Relaxed structures: AuSn

In AuSn, every Au atom was replaced by Cu, Ir or Pt. Each began in the structure of AuSn, and the atoms and the lattice relaxed within its symmetry.

IrSn (P63/mmc), held on the lattice of AuSn, spin-polarized, relaxed in PBEsol (our DFT code):
{"group": "P6_3/mmc", "cell": {"a": 4.336, "c": 5.534}, "sites": [["Ir", "2a", 0, 0, 0], ["Sn", "2c", "1/3", "2/3", 0.25]]}

IrSn (P63/mmc), held on the lattice of AuSn, spin-polarized, relaxed in PBE (VASP):
{"group": "P6_3/mmc", "cell": {"a": 4.415, "c": 5.643}, "sites": [["Ir", "2a", 0, 0, 0], ["Sn", "2c", "1/3", "2/3", 0.25]]}
